Relaxed structures: Sc3Ir2Ag3

In Sc3Ir2Ag3, every Ag atom was replaced by Mg, Cd or Hg. Each began in the structure of Sc3Ir2Ag3, and the atoms and the lattice relaxed within its symmetry.

Sc3Ir2Ag3 (P-62m), relaxed in vdW-DF-cx (VASP):
{"group": "P-62m", "cell": {"a": 7.242, "c": 3.161}, "sites": [["Ag", "3g", 0, 0.2255, 0.5], ["Ir", "2d", "1/3", "2/3", 0.5], ["Sc", "3f", 0, 0.5857, 0]]}

Sc3Ir2Ag3 (P-62m), relaxed in r2SCAN+SOC (our DFT code):
{"group": "P-62m", "cell": {"a": 7.294, "c": 3.184}, "sites": [["Ag", "3g", 0, 0.2242, 0.5], ["Ir", "2d", "1/3", "2/3", 0.5], ["Sc", "3f", 0, 0.5823, 0]]}

Sc3Ir2Ag3 (P-62m), relaxed in MS-B86bl (VASP):
{"group": "P-62m", "cell": {"a": 7.269, "c": 3.237}, "sites": [["Ag", "3g", 0, 0.226, 0.5], ["Ir", "2d", "1/3", "2/3", 0.5], ["Sc", "3f", 0, 0.5815, 0]]}

Sc3Ir2Mg3 (P-62m), relaxed in PBEsol (our DFT code):
{"group": "P-62m", "cell": {"a": 7.467, "c": 3.202}, "sites": [["Ir", "2d", "1/3", "2/3", 0.5], ["Mg", "3g", 0, 0.2349, 0.5], ["Sc", "3f", 0, 0.5746, 0]]}

Sc3Ir2Mg3 (P-62m), relaxed in r2SCAN+SOC (our DFT code):
{"group": "P-62m", "cell": {"a": 7.523, "c": 3.223}, "sites": [["Ir", "2d", "1/3", "2/3", 0.5], ["Mg", "3g", 0, 0.2344, 0.5], ["Sc", "3f", 0, 0.5739, 0]]}

Sc3Ir2Mg3 (P-62m), relaxed in MS-B86bl (VASP):
{"group": "P-62m", "cell": {"a": 7.559, "c": 3.246}, "sites": [["Ir", "2d", "1/3", "2/3", 0.5], ["Mg", "3g", 0, 0.2348, 0.5], ["Sc", "3f", 0, 0.5735, 0]]}

Sc3Ir2Mg3 (P-62m), relaxed in HSE06 (our DFT code):
{"group": "P-62m", "cell": {"a": 7.546, "c": 3.206}, "sites": [["Ir", "2d", "1/3", "2/3", 0.5], ["Mg", "3g", 0, 0.2351, 0.5], ["Sc", "3f", 0, 0.5739, 0]]}

Sc3Ir2Mg3 (P-62m), relaxed in LDA (SIESTA):
{"group": "P-62m", "cell": {"a": 7.376, "c": 3.177}, "sites": [["Ir", "2d", "1/3", "2/3", 0.5], ["Mg", "3g", 0, 0.2351, 0.5], ["Sc", "3f", 0, 0.5747, 0]]}

Sc3Ir2Cd3 (P-62m), relaxed in PBEsol (our DFT code):
{"group": "P-62m", "cell": {"a": 7.445, "c": 3.151}, "sites": [["Cd", "3g", 0, 0.2275, 0.5], ["Ir", "2d", "1/3", "2/3", 0.5], ["Sc", "3f", 0, 0.5748, 0]]}

Sc3Ir2Cd3 (P-62m), relaxed in r2SCAN+SOC (our DFT code):
{"group": "P-62m", "cell": {"a": 7.508, "c": 3.179}, "sites": [["Cd", "3g", 0, 0.2273, 0.5], ["Ir", "2d", "1/3", "2/3", 0.5], ["Sc", "3f", 0, 0.5738, 0]]}

Sc3Ir2Cd3 (P-62m), relaxed in MS-B86bl (VASP):
{"group": "P-62m", "cell": {"a": 7.5, "c": 3.218}, "sites": [["Cd", "3g", 0, 0.2285, 0.5], ["Ir", "2d", "1/3", "2/3", 0.5], ["Sc", "3f", 0, 0.5744, 0]]}

Sc3Ir2Cd3 (P-62m), relaxed in HSE06 (our DFT code):
{"group": "P-62m", "cell": {"a": 7.531, "c": 3.181}, "sites": [["Cd", "3g", 0, 0.2285, 0.5], ["Ir", "2d", "1/3", "2/3", 0.5], ["Sc", "3f", 0, 0.5728, 0]]}

Sc3Ir2Cd3 (P-62m), relaxed in LDA (SIESTA):
{"group": "P-62m", "cell": {"a": 7.351, "c": 3.113}, "sites": [["Cd", "3g", 0, 0.2274, 0.5], ["Ir", "2d", "1/3", "2/3", 0.5], ["Sc", "3f", 0, 0.5759, 0]]}

Sc3Ir2Hg3 (P-62m), relaxed in PBEsol (our DFT code):
{"group": "P-62m", "cell": {"a": 7.438, "c": 3.149}, "sites": [["Hg", "3g", 0, 0.2309, 0.5], ["Ir", "2d", "1/3", "2/3", 0.5], ["Sc", "3f", 0, 0.5777, 0]]}

Sc3Ir2Hg3 (P-62m), relaxed in vdW-DF-cx (VASP):
{"group": "P-62m", "cell": {"a": 7.476, "c": 3.143}, "sites": [["Hg", "3g", 0, 0.231, 0.5], ["Ir", "2d", "1/3", "2/3", 0.5], ["Sc", "3f", 0, 0.5783, 0]]}

Sc3Ir2Hg3 (P-62m), relaxed in r2SCAN+SOC (our DFT code):
{"group": "P-62m", "cell": {"a": 7.454, "c": 3.195}, "sites": [["Hg", "3g", 0, 0.2318, 0.5], ["Ir", "2d", "1/3", "2/3", 0.5], ["Sc", "3f", 0, 0.5789, 0]]}

Sc3Ir2Hg3 (P-62m), relaxed in MS-B86bl (VASP):
{"group": "P-62m", "cell": {"a": 7.462, "c": 3.228}, "sites": [["Hg", "3g", 0, 0.2317, 0.5], ["Ir", "2d", "1/3", "2/3", 0.5], ["Sc", "3f", 0, 0.5778, 0]]}

Sc3Ir2Hg3 (P-62m), relaxed in HSE06 (our DFT code):
{"group": "P-62m", "cell": {"a": 7.488, "c": 3.191}, "sites": [["Hg", "3g", 0, 0.2307, 0.5], ["Ir", "2d", "1/3", "2/3", 0.5], ["Sc", "3f", 0, 0.5763, 0]]}

Sc3Ir2Hg3 (P-62m), relaxed in LDA (SIESTA):
{"group": "P-62m", "cell": {"a": 7.336, "c": 3.074}, "sites": [["Hg", "3g", 0, 0.2291, 0.5], ["Ir", "2d", "1/3", "2/3", 0.5], ["Sc", "3f", 0, 0.5809, 0]]}

Sc3Ir2Hg3 (P-62m), held on the lattice of Sc3Ir2Ag3, relaxed in r2SCAN (our DFT code):
{"group": "P-62m", "cell": {"a": 7.299, "c": 3.183}, "sites": [["Hg", "3g", 0, 0.23, 0.5], ["Ir", "2d", "1/3", "2/3", 0.5], ["Sc", "3f", 0, 0.58, 0]]}

Sc3Ir2Hg3 (P-62m), held on the lattice of Sc3Ir2Ag3, relaxed in PBEsol (our DFT code):
{"group": "P-62m", "cell": {"a": 7.225, "c": 3.157}, "sites": [["Hg", "3g", 0, 0.2305, 0.5], ["Ir", "2d", "1/3", "2/3", 0.5], ["Sc", "3f", 0, 0.5817, 0]]}

Sc3Ir2Hg3 (P-62m), held on the lattice of Sc3Ir2Ag3, relaxed in r2SCAN+SOC (our DFT code):
{"group": "P-62m", "cell": {"a": 7.294, "c": 3.184}, "sites": [["Hg", "3g", 0, 0.2311, 0.5], ["Ir", "2d", "1/3", "2/3", 0.5], ["Sc", "3f", 0, 0.5821, 0]]}

Sc3Ir2Hg3 (P-62m), held on the lattice of Sc3Ir2Ag3, relaxed in MS-B86bl (VASP):
{"group": "P-62m", "cell": {"a": 7.273, "c": 3.234}, "sites": [["Hg", "3g", 0, 0.2309, 0.5], ["Ir", "2d", "1/3", "2/3", 0.5], ["Sc", "3f", 0, 0.5806, 0]]}

Sc3Ir2Hg3 (P-62m), held on the lattice of Sc3Ir2Ag3, relaxed in HSE06 (our DFT code):
{"group": "P-62m", "cell": {"a": 7.362, "c": 3.157}, "sites": [["Hg", "3g", 0, 0.2302, 0.5], ["Ir", "2d", "1/3", "2/3", 0.5], ["Sc", "3f", 0, 0.5792, 0]]}

Sc3Ir2Hg3 (P-62m), held on the lattice of Sc3Ir2Ag3, relaxed in LDA (SIESTA):
{"group": "P-62m", "cell": {"a": 7.168, "c": 3.098}, "sites": [["Hg", "3g", 0, 0.2293, 0.5], ["Ir", "2d", "1/3", "2/3", 0.5], ["Sc", "3f", 0, 0.5834, 0]]}
